Relaxed structures: Sc2PAs

Films of Sc2PAs with (11-20) faces were cut to different thicknesses. Each has the bulk's composition, and bare surfaces. Indices refer to the conventional cell of the ordered crystal (P63/mmc). The in-plane lattice was held at the bulk's, and all atoms relaxed.

The (11-20) surface of Sc2PAs (P63/mmc), 3.8 Å film, relaxed in r2SCAN (VASP):
16
Lattice="12.7349 0 0 0 6.5966 0 0 0 14.8784" pbc="T T F"
As 9.551 0.503 6.276
As 3.184 6.094 6.276
P 0 3.298 6.373
P 6.367 3.298 6.373
Sc 1.553 1.389 7.063
Sc 4.814 1.389 7.063
Sc 7.921 5.208 7.063
Sc 11.182 5.208 7.063
Sc 7.921 1.91 7.815
Sc 11.182 1.91 7.815
Sc 1.553 4.687 7.815
Sc 4.814 4.687 7.815
P 0 0 8.505
P 6.367 0 8.505
As 3.184 2.795 8.602
As 9.551 3.801 8.602

The (11-20) surface of Sc2PAs (P63/mmc), 3.8 Å film, relaxed in PBEsol (VASP):
16
Lattice="12.6165 0 0 0 6.5074 0 0 0 14.8784" pbc="T T F"
As 9.462 0.602 6.327
As 3.154 5.905 6.327
P 0 3.254 6.384
P 6.308 3.254 6.384
Sc 1.523 1.31 6.984
Sc 4.786 1.31 6.984
Sc 7.831 5.197 6.984
Sc 11.094 5.197 6.984
Sc 7.831 1.943 7.894
Sc 11.094 1.943 7.894
Sc 1.523 4.564 7.894
Sc 4.786 4.564 7.894
P 0 0 8.494
P 6.308 0 8.494
As 3.154 2.652 8.551
As 9.462 3.856 8.551

The (11-20) surface of Sc2PAs (P63/mmc), 5.6 Å film, relaxed in r2SCAN (VASP):
24
Lattice="12.7349 0 0 0 6.5966 0 0 0 16.7567" pbc="T T F"
As 9.551 0.69 6.363
As 3.184 5.906 6.363
P 0 3.298 6.486
P 6.367 3.298 6.486
Sc 1.468 1.247 6.648
Sc 4.9 1.247 6.648
Sc 7.835 5.35 6.648
Sc 11.267 5.35 6.648
P 0 0 8.378
P 6.367 0 8.378
Sc 7.876 2.113 8.378
Sc 11.226 2.113 8.378
As 3.184 2.385 8.378
As 9.551 4.212 8.378
Sc 1.509 4.484 8.378
Sc 4.859 4.484 8.378
Sc 1.468 1.247 10.109
Sc 4.9 1.247 10.109
Sc 7.835 5.35 10.109
Sc 11.267 5.35 10.109
P 0 3.298 10.27
P 6.367 3.298 10.27
As 9.551 0.69 10.394
As 3.184 5.906 10.394

The (11-20) surface of Sc2PAs (P63/mmc), 5.6 Å film, relaxed in PBEsol (VASP):
24
Lattice="12.6165 0 0 0 6.5074 0 0 0 16.7567" pbc="T T F"
As 9.462 0.731 6.438
As 3.154 5.776 6.438
P 0 3.254 6.489
P 6.308 3.254 6.489
Sc 1.443 1.21 6.652
Sc 4.865 1.21 6.652
Sc 7.752 5.297 6.652
Sc 11.173 5.297 6.652
P 0 0 8.378
P 6.308 0 8.378
Sc 7.799 2.104 8.378
Sc 11.126 2.104 8.378
As 3.154 2.307 8.378
As 9.462 4.201 8.378
Sc 1.491 4.403 8.378
Sc 4.817 4.403 8.378
Sc 1.443 1.21 10.104
Sc 4.865 1.21 10.104
Sc 7.752 5.297 10.104
Sc 11.173 5.297 10.104
As 9.462 0.731 10.318
P 0 3.254 10.268
P 6.308 3.254 10.268
As 3.154 5.776 10.318

The (11-20) surface of Sc2PAs (P63/mmc), 7.5 Å film, relaxed in r2SCAN (VASP):
32
Lattice="12.7349 0 0 0 6.5966 0 0 0 18.6351" pbc="T T F"
As 9.551 0.759 6.389
P 0 3.298 6.435
P 6.367 3.298 6.435
As 3.184 5.838 6.389
Sc 1.479 1.212 6.751
Sc 4.889 1.212 6.751
Sc 7.846 5.384 6.751
Sc 11.256 5.384 6.751
Sc 7.894 2.112 8.181
Sc 11.208 2.112 8.181
Sc 1.527 4.484 8.181
Sc 4.841 4.484 8.181
P 0 0 8.441
P 6.367 0 8.441
As 3.184 2.348 8.397
As 9.551 4.249 8.397
As 9.551 0.951 10.238
P 0 3.298 10.194
P 6.367 3.298 10.194
As 3.184 5.646 10.238
Sc 1.527 1.186 10.455
Sc 4.841 1.186 10.455
Sc 7.894 5.411 10.455
Sc 11.208 5.411 10.455
Sc 7.846 2.086 11.884
Sc 11.256 2.086 11.884
Sc 1.479 4.511 11.884
Sc 4.889 4.511 11.884
P 0 0 12.2
P 6.367 0 12.2
As 3.184 2.539 12.246
As 9.551 4.057 12.246

The (11-20) surface of Sc2PAs (P63/mmc), 7.5 Å film, relaxed in PBEsol (VASP):
32
Lattice="12.6165 0 0 0 6.5074 0 0 0 18.6351" pbc="T T F"
As 9.462 0.781 6.47
P 0 3.254 6.458
P 6.308 3.254 6.458
As 3.154 5.726 6.47
Sc 1.455 1.184 6.762
Sc 4.853 1.184 6.762
Sc 7.763 5.323 6.762
Sc 11.161 5.323 6.762
Sc 7.809 2.103 8.222
Sc 11.116 2.103 8.222
Sc 1.5 4.405 8.222
Sc 4.808 4.405 8.222
As 3.154 2.287 8.414
As 9.462 4.22 8.414
P 0 0 8.458
P 6.308 0 8.458
As 9.462 0.967 10.221
P 0 3.254 10.177
P 6.308 3.254 10.177
As 3.154 5.541 10.221
Sc 1.5 1.151 10.413
Sc 4.808 1.151 10.413
Sc 7.809 5.356 10.413
Sc 11.116 5.356 10.413
Sc 7.763 2.07 11.873
Sc 11.161 2.07 11.873
Sc 1.455 4.438 11.873
Sc 4.853 4.438 11.873
P 0 0 12.177
P 6.308 0 12.177
As 3.154 2.473 12.166
As 9.462 4.035 12.166

The (11-20) surface of Sc2PAs (P63/mmc), 9.4 Å film, relaxed in r2SCAN (VASP):
40
Lattice="12.7349 0 0 0 6.5966 0 0 0 20.5135" pbc="T T F"
As 9.551 0.749 6.371
P 0 3.298 6.424
P 6.367 3.298 6.424
As 3.184 5.848 6.371
Sc 1.476 1.222 6.663
Sc 4.892 1.222 6.663
Sc 7.843 5.375 6.663
Sc 11.259 5.375 6.663
Sc 7.885 2.14 8.262
Sc 11.218 2.14 8.262
Sc 1.517 4.457 8.262
Sc 4.85 4.457 8.262
P 0 0 8.374
P 6.367 0 8.374
As 3.184 2.316 8.362
As 9.551 4.281 8.362
As 9.551 1.033 10.257
Sc 1.498 1.144 10.257
Sc 4.87 1.144 10.257
P 0 3.298 10.257
P 6.367 3.298 10.257
Sc 7.865 5.453 10.257
Sc 11.237 5.453 10.257
As 3.184 5.564 10.257
P 0 0 12.14
P 6.367 0 12.14
As 3.184 2.316 12.152
As 9.551 4.281 12.152
Sc 7.885 2.14 12.252
Sc 11.218 2.14 12.252
Sc 1.517 4.457 12.252
Sc 4.85 4.457 12.252
Sc 1.476 1.222 13.851
Sc 4.892 1.222 13.851
Sc 7.843 5.375 13.851
Sc 11.259 5.375 13.851
As 9.551 0.749 14.143
P 0 3.298 14.089
P 6.367 3.298 14.089
As 3.184 5.848 14.143

The (11-20) surface of Sc2PAs (P63/mmc), 9.4 Å film, relaxed in PBEsol (VASP):
40
Lattice="12.6165 0 0 0 6.5074 0 0 0 20.5135" pbc="T T F"
As 9.462 0.777 6.482
P 0 3.254 6.452
P 6.308 3.254 6.452
As 3.154 5.731 6.482
Sc 1.453 1.193 6.694
Sc 4.856 1.193 6.694
Sc 7.761 5.314 6.694
Sc 11.164 5.314 6.694
Sc 7.798 2.131 8.307
Sc 11.127 2.131 8.307
Sc 1.49 4.377 8.307
Sc 4.819 4.377 8.307
P 0 0 8.399
P 6.308 0 8.399
As 3.154 2.258 8.391
As 9.462 4.249 8.391
As 9.462 1.05 10.257
Sc 1.475 1.114 10.257
Sc 4.834 1.114 10.257
P 0 3.254 10.257
P 6.308 3.254 10.257
Sc 7.783 5.393 10.257
Sc 11.142 5.393 10.257
As 3.154 5.458 10.257
P 0 0 12.114
P 6.308 0 12.114
As 3.154 2.258 12.122
As 9.462 4.249 12.122
Sc 7.798 2.131 12.207
Sc 11.127 2.131 12.207
Sc 1.49 4.377 12.207
Sc 4.819 4.377 12.207
Sc 1.453 1.193 13.82
Sc 4.856 1.193 13.82
Sc 7.761 5.314 13.82
Sc 11.164 5.314 13.82
As 9.462 0.777 14.032
As 3.154 5.731 14.032
P 0 3.254 14.061
P 6.308 3.254 14.061
